Relaxed structures: Nb4W3

Films of Nb4W3 with (0001) faces were cut to different thicknesses. Each has the bulk's composition, and bare surfaces. Indices refer to the conventional cell of the ordered crystal (R-3m). On the cubic axes of the simpler crystal in which Nb and W aren't told apart, (0001) is of the type {111}. The in-plane lattice was held at the bulk's, and all atoms relaxed.

Nb4W3 (R-3m), relaxed in r2SCAN+SOC:
{"group": "R-3m", "cell": {"a": 4.578, "c": 19.561}, "sites": [["Nb", "6c", 0, 0, 0.2848], ["Nb", "6c", 0, 0, 0.4295], ["W", "3a", 0, 0, 0], ["W", "6c", 0, 0, 0.1423]]}

The (0001) surface of Nb4W3 (R-3m), 6.5 Å film, relaxed in r2SCAN:
7
Lattice="4.5753 0 0 -2.2877 3.9623 0 0 0 18.543" pbc="T T F"
W 2.288 1.321 6.765
Nb 0 2.642 7.388
Nb 0 0 8.25
W 2.288 1.321 9.272
Nb 0 2.642 10.293
Nb 0 0 11.155
W 2.288 1.321 11.778

The (0001) surface of Nb4W3 (R-3m), 6.5 Å film, relaxed in PBEsol:
7
Lattice="4.541 0 0 -2.2705 3.9326 0 0 0 18.543" pbc="T T F"
W 2.271 1.311 6.77
Nb 0 2.622 7.402
Nb 0 0 8.268
W 2.271 1.311 9.272
Nb 0 2.622 10.275
Nb 0 0 11.141
W 2.271 1.311 11.773

The (0001) surface of Nb4W3 (R-3m), 6.5 Å film, relaxed in r2SCAN+SOC:
7
Lattice="4.577 0 0 -2.2885 3.9638 0 0 0 18.543" pbc="T T F"
W 2.288 1.321 6.764
Nb 0 2.643 7.386
Nb 0 0 8.248
W 2.288 1.321 9.272
Nb 0 2.643 10.295
Nb 0 0 11.157
W 2.288 1.321 11.779

The (0001) surface of Nb4W3 (R-3m), 13.0 Å film, relaxed in r2SCAN:
14
Lattice="4.5753 0 0 -2.2877 3.9623 0 0 0 25.0258" pbc="T T F"
W 2.288 1.321 6.792
Nb 0 2.642 7.402
Nb 0 0 8.195
W 2.288 1.321 9.28
Nb 0 2.642 10.188
Nb 0 0 11.131
W 2.288 1.321 12.058
W 0 2.642 12.968
Nb 0 0 13.894
Nb 2.288 1.321 14.838
W 0 2.642 15.746
Nb 0 0 16.831
Nb 2.288 1.321 17.624
W 0 2.642 18.233

The (0001) surface of Nb4W3 (R-3m), 13.0 Å film, relaxed in PBEsol:
14
Lattice="4.541 0 0 -2.2705 3.9326 0 0 0 25.0258" pbc="T T F"
W 2.271 1.311 6.82
Nb 0 2.622 7.427
Nb 0 0 8.219
W 2.271 1.311 9.303
Nb 0 2.622 10.198
Nb 0 0 11.137
W 2.271 1.311 12.057
W 0 2.622 12.969
Nb 0 0 13.889
Nb 2.271 1.311 14.827
W 0 2.622 15.723
Nb 0 0 16.807
Nb 2.271 1.311 17.599
W 0 2.622 18.205

The (0001) surface of Nb4W3 (R-3m), 13.0 Å film, relaxed in r2SCAN+SOC:
14
Lattice="4.577 0 0 -2.2885 3.9638 0 0 0 25.0258" pbc="T T F"
W 2.288 1.321 6.793
Nb 0 2.643 7.399
Nb 0 0 8.195
W 2.288 1.321 9.284
Nb 0 2.643 10.187
Nb 0 0 11.132
W 2.288 1.321 12.06
W 0 2.643 12.966
Nb 0 0 13.894
Nb 2.288 1.321 14.839
W 0 2.643 15.742
Nb 0 0 16.83
Nb 2.288 1.321 17.627
W 0 2.643 18.233

The (0001) surface of Nb4W3 (R-3m), 19.4 Å film, relaxed in r2SCAN:
21
Lattice="4.5753 0 0 -2.2877 3.9623 0 0 0 31.5086" pbc="T T F"
W 2.288 1.321 6.761
Nb 0 2.642 7.382
Nb 0 0 8.195
W 2.288 1.321 9.252
Nb 0 2.642 10.16
Nb 0 0 11.105
W 2.288 1.321 12.04
W 0 2.642 12.97
Nb 0 0 13.87
Nb 2.288 1.321 14.8
W 0 2.642 15.754
Nb 0 0 16.708
Nb 2.288 1.321 17.639
W 0 2.642 18.539
W 0 0 19.468
Nb 2.288 1.321 20.403
Nb 0 2.642 21.348
W 0 0 22.257
Nb 2.288 1.321 23.314
Nb 0 2.642 24.126
W 0 0 24.747

The (0001) surface of Nb4W3 (R-3m), 19.4 Å film, relaxed in PBEsol:
21
Lattice="4.541 0 0 -2.2705 3.9326 0 0 0 31.5086" pbc="T T F"
W 2.271 1.311 6.804
Nb 0 2.622 7.424
Nb 0 0 8.234
W 2.271 1.311 9.29
Nb 0 2.622 10.188
Nb 0 0 11.126
W 2.271 1.311 12.057
W 0 2.622 12.983
Nb 0 0 13.879
Nb 2.271 1.311 14.806
W 0 2.622 15.754
Nb 0 0 16.703
Nb 2.271 1.311 17.63
W 0 2.622 18.526
W 0 0 19.452
Nb 2.271 1.311 20.383
Nb 0 2.622 21.321
W 0 0 22.218
Nb 2.271 1.311 23.274
Nb 0 2.622 24.084
W 0 0 24.705

The (0001) surface of Nb4W3 (R-3m), 19.4 Å film, relaxed in r2SCAN+SOC:
21
Lattice="4.577 0 0 -2.2885 3.9638 0 0 0 31.5086" pbc="T T F"
W 2.288 1.321 6.763
Nb 0 2.643 7.381
Nb 0 0 8.193
W 2.288 1.321 9.257
Nb 0 2.643 10.161
Nb 0 0 11.108
W 2.288 1.321 12.04
W 0 2.643 12.969
Nb 0 0 13.871
Nb 2.288 1.321 14.8
W 0 2.643 15.754
Nb 0 0 16.708
Nb 2.288 1.321 17.638
W 0 2.643 18.539
W 0 0 19.468
Nb 2.288 1.321 20.401
Nb 0 2.643 21.347
W 0 0 22.252
Nb 2.288 1.321 23.315
Nb 0 2.643 24.128
W 0 0 24.746
